Relaxed structures: La2Ir3GaSi4

In La2Ir3GaSi4 at 1.5 GPa, every Ga atom was replaced by Al, Ge, Cd or In. Each began in the structure of La2Ir3GaSi4, and the atoms and the lattice relaxed at 1.5 GPa within its symmetry.

La2Ir3GaSi4 (P-4m2), at 1.5 GPa, relaxed in BEEF-vdW (VASP):
{"group": "P-4m2", "cell": {"a": 4.25, "c": 10.017}, "sites": [["Ga", "1b", 0.5, 0.5, 0], ["Ir", "1a", 0, 0, 0], ["Ir", "2g", 0, 0.5, 0.62], ["La", "2g", 0, 0.5, 0.2548], ["Si", "1c", 0.5, 0.5, 0.5], ["Si", "1d", 0, 0, 0.5], ["Si", "2g", 0, 0.5, 0.8596]]}

La2Ir3AlSi4 (P-4m2), at 1.5 GPa, relaxed in r2SCAN (VASP):
{"group": "P-4m2", "cell": {"a": 4.184, "c": 10.183}, "sites": [["Al", "1b", 0.5, 0.5, 0], ["Ir", "1a", 0, 0, 0], ["Ir", "2g", 0, 0.5, 0.6211], ["La", "2g", 0, 0.5, 0.2567], ["Si", "1c", 0.5, 0.5, 0.5], ["Si", "1d", 0, 0, 0.5], ["Si", "2g", 0, 0.5, 0.8588]]}

La2Ir3AlSi4 (P-4m2), at 1.5 GPa, relaxed in PBEsol (Quantum ESPRESSO):
{"group": "P-4m2", "cell": {"a": 4.157, "c": 10.111}, "sites": [["Al", "1b", 0.5, 0.5, 0], ["Ir", "1a", 0, 0, 0], ["Ir", "2g", 0, 0.5, 0.6211], ["La", "2g", 0, 0.5, 0.2564], ["Si", "1c", 0.5, 0.5, 0.5], ["Si", "1d", 0, 0, 0.5], ["Si", "2g", 0, 0.5, 0.8582]]}

La2Ir3AlSi4 (P-4m2), at 1.5 GPa, relaxed in BEEF-vdW (VASP):
{"group": "P-4m2", "cell": {"a": 4.204, "c": 10.203}, "sites": [["Al", "1b", 0.5, 0.5, 0], ["Ir", "1a", 0, 0, 0], ["Ir", "2g", 0, 0.5, 0.6208], ["La", "2g", 0, 0.5, 0.2571], ["Si", "1c", 0.5, 0.5, 0.5], ["Si", "1d", 0, 0, 0.5], ["Si", "2g", 0, 0.5, 0.8587]]}

La2Ir3GeSi4 (P-4m2), at 1.5 GPa, relaxed in r2SCAN (VASP):
{"group": "P-4m2", "cell": {"a": 4.31, "c": 9.648}, "sites": [["Ge", "1b", 0.5, 0.5, 0], ["Ir", "1a", 0, 0, 0], ["Ir", "2g", 0, 0.5, 0.62], ["La", "2g", 0, 0.5, 0.2515], ["Si", "1c", 0.5, 0.5, 0.5], ["Si", "1d", 0, 0, 0.5], ["Si", "2g", 0, 0.5, 0.8653]]}

La2Ir3GeSi4 (P-4m2), at 1.5 GPa, relaxed in PBEsol (Quantum ESPRESSO):
{"group": "P-4m2", "cell": {"a": 4.279, "c": 9.588}, "sites": [["Ge", "1b", 0.5, 0.5, 0], ["Ir", "1a", 0, 0, 0], ["Ir", "2g", 0, 0.5, 0.6199], ["La", "2g", 0, 0.5, 0.2511], ["Si", "1c", 0.5, 0.5, 0.5], ["Si", "1d", 0, 0, 0.5], ["Si", "2g", 0, 0.5, 0.8648]]}

La2Ir3GeSi4 (P-4m2), at 1.5 GPa, relaxed in BEEF-vdW (VASP):
{"group": "P-4m2", "cell": {"a": 4.339, "c": 9.661}, "sites": [["Ge", "1b", 0.5, 0.5, 0], ["Ir", "1a", 0, 0, 0], ["Ir", "2g", 0, 0.5, 0.6197], ["La", "2g", 0, 0.5, 0.2515], ["Si", "1c", 0.5, 0.5, 0.5], ["Si", "1d", 0, 0, 0.5], ["Si", "2g", 0, 0.5, 0.8654]]}

La2Ir3CdSi4 (P-4m2), at 1.5 GPa, relaxed in r2SCAN (VASP):
{"group": "P-4m2", "cell": {"a": 4.267, "c": 10.087}, "sites": [["Cd", "1b", 0.5, 0.5, 0], ["Ir", "1a", 0, 0, 0], ["Ir", "2g", 0, 0.5, 0.6179], ["La", "2g", 0, 0.5, 0.2619], ["Si", "1c", 0.5, 0.5, 0.5], ["Si", "1d", 0, 0, 0.5], ["Si", "2g", 0, 0.5, 0.8541]]}

La2Ir3CdSi4 (P-4m2), at 1.5 GPa, relaxed in PBEsol (Quantum ESPRESSO):
{"group": "P-4m2", "cell": {"a": 4.232, "c": 10.018}, "sites": [["Cd", "1b", 0.5, 0.5, 0], ["Ir", "1a", 0, 0, 0], ["Ir", "2g", 0, 0.5, 0.6181], ["La", "2g", 0, 0.5, 0.2616], ["Si", "1c", 0.5, 0.5, 0.5], ["Si", "1d", 0, 0, 0.5], ["Si", "2g", 0, 0.5, 0.8544]]}

La2Ir3CdSi4 (P-4m2), at 1.5 GPa, relaxed in BEEF-vdW (VASP):
{"group": "P-4m2", "cell": {"a": 4.291, "c": 10.13}, "sites": [["Cd", "1b", 0.5, 0.5, 0], ["Ir", "1a", 0, 0, 0], ["Ir", "2g", 0, 0.5, 0.617], ["La", "2g", 0, 0.5, 0.2625], ["Si", "1c", 0.5, 0.5, 0.5], ["Si", "1d", 0, 0, 0.5], ["Si", "2g", 0, 0.5, 0.853]]}

La2Ir3InSi4 (P-4m2), at 1.5 GPa, relaxed in r2SCAN (VASP):
{"group": "P-4m2", "cell": {"a": 4.253, "c": 10.216}, "sites": [["In", "1b", 0.5, 0.5, 0], ["Ir", "1a", 0, 0, 0], ["Ir", "2g", 0, 0.5, 0.6166], ["La", "2g", 0, 0.5, 0.2627], ["Si", "1c", 0.5, 0.5, 0.5], ["Si", "1d", 0, 0, 0.5], ["Si", "2g", 0, 0.5, 0.8485]]}

La2Ir3InSi4 (P-4m2), at 1.5 GPa, relaxed in PBEsol (Quantum ESPRESSO):
{"group": "P-4m2", "cell": {"a": 4.221, "c": 10.142}, "sites": [["In", "1b", 0.5, 0.5, 0], ["Ir", "1a", 0, 0, 0], ["Ir", "2g", 0, 0.5, 0.6166], ["La", "2g", 0, 0.5, 0.2619], ["Si", "1c", 0.5, 0.5, 0.5], ["Si", "1d", 0, 0, 0.5], ["Si", "2g", 0, 0.5, 0.8486]]}

La2Ir3InSi4 (P-4m2), at 1.5 GPa, relaxed in BEEF-vdW (VASP):
{"group": "P-4m2", "cell": {"a": 4.276, "c": 10.255}, "sites": [["In", "1b", 0.5, 0.5, 0], ["Ir", "1a", 0, 0, 0], ["Ir", "2g", 0, 0.5, 0.6158], ["La", "2g", 0, 0.5, 0.2631], ["Si", "1c", 0.5, 0.5, 0.5], ["Si", "1d", 0, 0, 0.5], ["Si", "2g", 0, 0.5, 0.8475]]}
